RbMg2BO3Br2 (R32)

RbMg2BO3Br2 was built from RbZn2BO3Br2 (R32) by replacing Zn by Mg.

We optimised the atoms and lattice with plane-wave r2SCAN in our DFT code, keeping the symmetry. We then ran the hybrid HSE06 (VASP) on the result. For comparison we relaxed it with PBEsol (our DFT code) and the machine-learned potential SevenNet-l3i5.

Computing times, on virtual CPUs of a shared AMD EPYC server
Method | k-points | One run
r2SCAN (our DFT code) | 6×6×6 | 55 s on 1 CPU
PBEsol (our DFT code) | 6×6×6 | 34 s on 1 CPU
PBEsol0 (VASP) | 3×3×3 | not given
HSE06 (VASP) | 3×3×3 | not given
SevenNet-l3i5 | n/a | under 1 s on 1 CPU
One run is the wall time to compute the 9-atom cell from scratch, at fixed geometry with those k-points, plus any analysis of its bands, orbitals and charges, which differs between methods.

The formation energy's elemental references include the Br2 molecule.

The crystal is trigonal (R32). Its primitive cell in POSCAR format:
RbMg2BO3Br2
1.0
4.9762 0 0
-2.4881 -4.3095 0
0 2.873 -10.1411
B O Mg Br Rb
1 3 2 2 1
Direct
0.5 0 0.5
0.7769 0 0.5
0.2231 0.7231 0.5
0.5 0.2769 0.5
0.8097 0.6194 0.4291
0.1903 0.3806 0.5709
0.7272 0.4545 0.1817
0.2728 0.5455 0.8183
0 0 0

Rb has 6 Br at 3.41 Å; Mg has 1 Br at 2.51 and 3 O at 1.95 Å; B has 3 O at 1.38 Å.

Property | r2SCAN | HSE06 | PBEsol | SevenNet-l3i5
Band gap (eV) | 5.06 | 5.73 | 4.39 | n/a
Formation energy (eV/atom) | −2.512 | n/a | −2.322 | −2.314
Volume per atom (Å³) | 24.16 | n/a | 23.96 | 25.29
Mean static permittivity | 4.2 | n/a | 4.4 | n/a
Bulk modulus (GPa) | n/a | n/a | 31 | 21
Harmonic-mean electron mass (m_e) | 0.445 | n/a | 0.438 | n/a
Harmonic-mean hole mass (m_e) | 2.31 | n/a | 2.17 | n/a

In r2SCAN the gap is nearly direct; the valence edge is mainly Br p; the conduction edge is mainly Rb s and Mg s.

At 0 K, r2SCAN finds no imaginary vibration at the zone centre.